Computed properties of Al5PSb4 (R3m)

This crystal was modelled from In5PSb4 (R3m; itself made from InSb by substitution) by replacing In by Al.

Structure relaxed by PBE in the program VASP. Also run on that structure: SCAN (VASP). Relaxed separately: the machine-learned potential PET-OMAD-S.

Computing times, on virtual CPUs of a shared server
Method | k-points | One run
PBE (VASP) | 8×8×8 | 4.7 min on 1 CPU
SCAN (VASP) | 8×8×8 | 9.9 min on 4 CPUs
PET-OMAD-S | n/a | under 1 s on 1 CPU
One run is the wall time to compute the 10-atom cell from scratch, at fixed geometry with those k-points, plus any analysis of its bands, orbitals and charges, which differs between methods.

The formation energy's elemental references include orthorhombic P.

{"space_group": "R3m (No. 160, hexagonal axes)", "abc_angstrom": [4.305, 4.305, 52.806], "angles": [90, 90, 120], "sites": [["P", "3a", 0, 0, 0.55], ["Al", "3a", 0, 0, 0.9977], ["Al", "3a", 0, 0, 0.5952], ["Al", "3a", 0, 0, 0.2045], ["Al", "3a", 0, 0, 0.8022], ["Al", "3a", 0, 0, 0.3999], ["Sb", "3a", 0, 0, 0.9468], ["Sb", "3a", 0, 0, 0.1535], ["Sb", "3a", 0, 0, 0.7513], ["Sb", "3a", 0, 0, 0.349]]}

Property | Method and value
Band gap (eV) | PBE gives 0.22, SCAN gives 0.50
Formation energy (eV/atom) | PBE gives −0.205, PET-OMAD-S gives −0.161
Volume per atom (Å³) | PBE gives 28.26, PET-OMAD-S gives 27.23
Bulk modulus (GPa) | PET-OMAD-S gives 55
Harmonic-mean electron mass (m_e) | SCAN gives 0.158
Harmonic-mean hole mass (m_e) | SCAN gives 0.21

The PBE gap is so narrow that the bands may be crossed or inverted.

At 0 K, PET-OMAD-S finds no imaginary vibration in a supercell of 40 atoms.